Triclinic Al3In3Ga2P6As2 from first principles

This crystal was modelled from In3GaP3As (Cm; itself made from InP by substitution) by replacing 50% of the In by Al in an ordered pattern.

How was it computed?
Structure relaxed by r2SCAN in our DFT code. Also run on that structure: the hybrid PBE0@PBE (GPAW). Relaxed separately: PBEsol (our DFT code).

Computing times, on virtual CPUs of a shared Intel Xeon (Granite Rapids) server
Method | k-points | One run
r2SCAN (our DFT code) | 4×4×3 | 3.9 min on 2 CPUs
r2SCAN (VASP) | 4×4×3 | not given
PBEsol (our DFT code) | 4×4×3 | 2.7 min on 2 CPUs
r2SCAN+rVV10 (our DFT code) | 4×4×3 | 2.5 min on 1 CPU
PBE0@PBE (GPAW) | 2×2×2 | not given
One run is the wall time to compute the 16-atom cell from scratch, at fixed geometry with those k-points, plus any analysis of its bands, orbitals and charges, which differs between methods.

The formation energy's elemental references include orthorhombic P.

What does the calculation predict?
Method | Band gap (eV) | Formation energy (eV/atom) | Volume per atom (Å³) | Harmonic-mean electron mass (m_e)
r2SCAN | 1.49 | −0.517 | 22.91 | 0.198
PBE0@PBE | 2.53 | n/a | n/a | n/a
PBEsol | 1.06 | −0.359 | 22.70 | 0.147

In r2SCAN the gap is direct in this ordered cell; the valence edge is mainly P p and As p.

What is known of its stability?
At 0 K, the machine-learned potential PET-OMat-S finds no imaginary vibration at the zone centre. Its r2SCAN energy of mixing from In3GaP3As and Al3GaP3As in the Cm structure is +4 meV/atom.

Where are the atoms?
The crystal is triclinic (P1). Its primitive cell in extended XYZ format, in Å:
16
Lattice="7.4438 1.9998 0.0131 4.2116 -1.9995 6.1478 3.2362 -4.0144 -6.1425" pbc="T T T"
P 9.21 -2.091 -1.732
P 6.079 -1.907 4.592
P 11.666 -4.097 0.984
P 4.101 -1.927 0.915
P 7.675 -4.104 1.376
P 7.667 0.102 1.486
Ga 5.602 -2.049 -3.651
Ga 9.795 0.031 2.525
As 5.91 -4.015 -2.221
As 9.875 -2.011 3.902
In 11.414 -2.033 -0.483
In 6.385 -1.997 2.079
In 7.974 0.011 -1.02
Al 3.958 0.018 -0.446
Al 9.606 -2.023 -4.081
Al 8.042 -4.021 -0.995